Relaxed structures: SrIrSi

Films of SrIrSi with (001) faces were cut to different thicknesses. Each has the bulk's composition, and bare surfaces. Indices refer to the conventional cell of the ordered crystal (P213). The in-plane lattice was held at the bulk's, and all atoms relaxed.

SrIrSi (P213), relaxed in PBEsol:
{"group": "P2_13", "cell": {"a": 6.44}, "sites": [["Ir", "4a", 0.1633, 0.3367, 0.6633], ["Si", "4a", 0.0966, 0.5966, 0.9034], ["Sr", "4a", 0.1097, 0.1097, 0.1097]]}

SrIrSi (P213), relaxed in r2SCAN+D3(BJ):
{"group": "P2_13", "cell": {"a": 6.448}, "sites": [["Ir", "4a", 0.1625, 0.3375, 0.6625], ["Si", "4a", 0.0966, 0.5966, 0.9034], ["Sr", "4a", 0.1103, 0.1103, 0.1103]]}

The (001) surface of SrIrSi (P213), 6.4 Å film, relaxed in r2SCAN:
12
Lattice="6.48 0 0 0 6.48 0 0 0 18.323" pbc="T T F"
Ir 2.064 5.237 6.493
Sr 0.723 2.6 6.783
Si 3.862 4.048 7.052
Sr 3.917 0.619 8.162
Si 0.678 5.878 8.151
Ir 5.483 4.297 8.604
Ir 0.997 1.057 9.719
Si 5.802 2.638 10.172
Sr 2.563 3.859 10.161
Si 2.618 0.808 11.271
Sr 5.757 5.84 11.54
Ir 4.416 1.997 11.83

The (001) surface of SrIrSi (P213), 6.4 Å film, relaxed in PBEsol:
12
Lattice="6.4397 0 0 0 6.4397 0 0 0 18.323" pbc="T T F"
Ir 2.12 5.242 6.463
Sr 0.759 2.632 6.819
Si 3.844 3.984 7.118
Sr 3.916 0.609 8.142
Si 0.687 5.808 8.1
Ir 5.462 4.264 8.667
Ir 0.978 1.044 9.656
Si 5.753 2.588 10.223
Sr 2.523 3.829 10.181
Si 2.595 0.764 11.205
Sr 5.68 5.852 11.504
Ir 4.319 2.022 11.86

The (001) surface of SrIrSi (P213), 6.4 Å film, relaxed in r2SCAN+D3(BJ):
12
Lattice="6.4477 0 0 0 6.4477 0 0 0 18.323" pbc="T T F"
Ir 2.09 5.232 6.465
Sr 0.735 2.598 6.768
Si 3.855 4.012 7.07
Si 0.684 5.837 8.115
Sr 3.916 0.623 8.156
Ir 5.467 4.265 8.627
Ir 0.981 1.042 9.696
Si 5.763 2.613 10.208
Sr 2.532 3.846 10.167
Si 2.592 0.788 11.253
Sr 5.713 5.822 11.555
Ir 4.357 2.008 11.858

The (001) surface of SrIrSi (P213), 9.7 Å film, relaxed in r2SCAN:
18
Lattice="6.48 0 0 0 6.48 0 0 0 21.5429" pbc="T T F"
Sr 0.446 2.091 6.235
Si 4.12 3.765 7.332
Ir 1.921 4.086 7.494
Sr 3.864 0.527 8.163
Si 0.634 5.858 8.245
Ir 5.933 3.823 8.648
Ir 0.939 1.378 9.341
Sr 2.728 3.937 10.277
Si 5.615 2.412 10.466
Si 2.375 0.828 11.077
Sr 5.968 5.784 11.266
Ir 4.179 1.862 12.202
Ir 2.693 5.897 12.895
Si 3.874 3.862 13.298
Sr 0.624 2.714 13.38
Ir 5.161 5.634 14.048
Si 0.88 5.955 14.21
Sr 3.686 1.149 15.308

The (001) surface of SrIrSi (P213), 9.7 Å film, relaxed in PBEsol:
18
Lattice="6.4397 0 0 0 6.4397 0 0 0 21.5429" pbc="T T F"
Sr 0.37 2.123 6.228
Si 4.078 3.758 7.385
Ir 1.873 3.926 7.631
Sr 3.854 0.563 8.178
Si 0.652 5.824 8.226
Ir 5.881 3.795 8.71
Ir 0.958 1.431 9.279
Sr 2.786 3.936 10.327
Si 5.582 2.346 10.503
Si 2.362 0.874 11.04
Sr 6.006 5.723 11.216
Ir 4.178 1.789 12.264
Ir 2.661 5.864 12.833
Si 3.872 3.835 13.316
Sr 0.634 2.657 13.365
Ir 5.093 5.734 13.912
Si 0.858 5.901 14.158
Sr 3.59 1.097 15.315

The (001) surface of SrIrSi (P213), 9.7 Å film, relaxed in r2SCAN+D3(BJ):
18
Lattice="6.4477 0 0 0 6.4477 0 0 0 21.5429" pbc="T T F"
Sr 0.43 2.073 6.219
Si 4.095 3.736 7.332
Ir 1.898 4.024 7.524
Sr 3.856 0.525 8.167
Si 0.634 5.829 8.24
Ir 5.891 3.801 8.665
Ir 0.942 1.388 9.324
Sr 2.735 3.929 10.286
Si 5.588 2.387 10.479
Si 2.364 0.837 11.064
Sr 5.959 5.743 11.257
Ir 4.166 1.835 12.219
Ir 2.667 5.871 12.878
Si 3.858 3.843 13.303
Sr 0.632 2.699 13.376
Ir 5.121 5.648 14.019
Si 0.871 5.936 14.21
Sr 3.653 1.151 15.324

The (001) surface of SrIrSi (P213), 12.9 Å film, relaxed in r2SCAN:
24
Lattice="6.48 0 0 0 6.48 0 0 0 24.7628" pbc="T T F"
Sr 0.841 2.213 6.43
Ir 1.987 4.847 6.978
Si 4.068 4.06 7.07
Sr 3.951 0.669 8.225
Si 0.568 6.006 8.343
Ir 5.866 4.024 8.404
Ir 0.943 1.364 9.58
Sr 2.544 4.016 9.972
Si 5.659 2.707 10.289
Si 2.488 0.761 11.236
Sr 5.761 5.913 11.484
Ir 4.145 2.302 11.924
Ir 2.335 5.542 12.839
Sr 0.719 2.673 13.279
Si 3.992 4.001 13.527
Si 0.821 5.947 14.474
Sr 3.936 0.776 14.791
Ir 5.537 4.604 15.183
Ir 0.614 0.784 16.359
Si 5.912 2.766 16.419
Sr 2.529 3.909 16.538
Si 2.412 0.82 17.693
Ir 4.493 1.606 17.785
Sr 5.639 5.453 18.333

The (001) surface of SrIrSi (P213), 12.9 Å film, relaxed in PBEsol:
24
Lattice="6.4397 0 0 0 6.4397 0 0 0 24.7628" pbc="T T F"
Sr 0.836 2.173 6.448
Ir 1.963 4.766 7.044
Si 4.057 4.007 7.121
Sr 3.91 0.665 8.251
Ir 5.865 3.959 8.441
Si 0.538 5.971 8.365
Ir 0.898 1.405 9.544
Sr 2.524 4.002 9.985
Si 5.581 2.691 10.344
Si 2.445 0.788 11.187
Sr 5.71 5.906 11.484
Ir 4.079 2.306 11.979
Ir 2.361 5.526 12.784
Sr 0.73 2.686 13.279
Si 3.995 4.008 13.576
Si 0.859 5.91 14.418
Sr 3.916 0.782 14.778
Ir 5.542 4.625 15.219
Ir 0.575 0.739 16.321
Si 5.902 2.751 16.397
Sr 2.529 3.885 16.511
Si 2.383 0.787 17.642
Ir 4.477 1.546 17.718
Sr 5.604 5.393 18.315

The (001) surface of SrIrSi (P213), 12.9 Å film, relaxed in r2SCAN+D3(BJ):
24
Lattice="6.4477 0 0 0 6.4477 0 0 0 24.7628" pbc="T T F"
Sr 0.843 2.186 6.425
Ir 1.975 4.824 6.98
Si 4.05 4.031 7.077
Sr 3.933 0.671 8.235
Ir 5.841 3.99 8.42
Si 0.559 5.974 8.352
Ir 0.928 1.37 9.572
Sr 2.533 4.003 9.975
Si 5.622 2.697 10.313
Si 2.47 0.762 11.22
Sr 5.724 5.885 11.488
Ir 4.115 2.293 11.942
Ir 2.333 5.517 12.821
Sr 0.723 2.661 13.275
Si 3.978 3.985 13.543
Si 0.825 5.921 14.45
Sr 3.915 0.779 14.787
Ir 5.519 4.594 15.191
Ir 0.607 0.766 16.343
Si 5.888 2.75 16.41
Sr 2.514 3.895 16.528
Si 2.397 0.808 17.686
Ir 4.473 1.6 17.783
Sr 5.605 5.41 18.338
